Crystal record: Sc5AsSe4 (Immm)

The starting structure is a calculated one from the Alexandria database (agm006091966).

Our DFT code relaxed the cell in PBEsol, with our DFT code's soft PAW datasets, plane waves to 420 eV, Gaussian smearing of 0.1 eV. That geometry also served for the hybrid HSE06 (our DFT code). A copy was also relaxed with the machine-learned potential PET-OMAD-S and r2SCAN (our DFT code).

Computing times, on virtual CPUs of a shared Intel Xeon server
Method | k-points | One run
PBEsol (our DFT code) | 8×8×8 | 78 s on 2 CPUs
r2SCAN (our DFT code) | 8×8×8 | 76 s on 2 CPUs
MGGAC (VASP) | 8×8×8 | not given
HSE06 (our DFT code) | 8×8×8 | 2 min on 16 CPUs
PET-OMAD-S | n/a | under 1 s on 1 CPU
One run is the wall time to compute the 10-atom cell from scratch, at fixed geometry with those k-points, plus any analysis of its bands, orbitals and charges, which differs between methods.

HSE06 tends to make a metal's bands too wide and its moments too large, so a GGA is often nearer to measurement. The density of states is a broadened average over interpolated bands, and can be 20% or more from the value at the Fermi level itself.

The crystal is orthorhombic (Immm). Its primitive cell in POSCAR format:
Sc5AsSe4
1.0
3.8233 0 0
0 5.3887 0
-1.9117 -2.6943 9.5491
Sc As Se
5 1 4
Direct
0 0 0
0.2009 0.2009 0.4018
0.7991 0.7991 0.5982
0.4035 0.4035 0.807
0.5965 0.5965 0.193
0 0.5 0
0.6008 0.1008 0.2015
0.3992 0.8992 0.7985
0.8009 0.3009 0.6018
0.1991 0.6991 0.3982

Property | PBEsol | HSE06 | PET-OMAD-S | r2SCAN
Formation energy (eV/atom) | −1.653 | n/a | −1.675 | −1.809
Volume per atom (Å³) | 19.67 | n/a | 19.66 | 20.40
Bulk modulus (GPa) | 91 | n/a | 91 | 88
Density of states at E_F (states/eV per atom) | 0.51 | 0.42 | n/a | 0.54
Shear modulus (GPa) | 48 | n/a | 46 | 49
Debye temperature from elasticity (K) | 372 | n/a | 365 | 379
Highest phonon at Γ (cm⁻¹) | 265 | n/a | 259 | 256

It has no band gap in PBEsol, and the states at the Fermi level are mainly Sc d. It has none in HSE06 either.

At 0 K, PBEsol finds no imaginary vibration at the zone centre.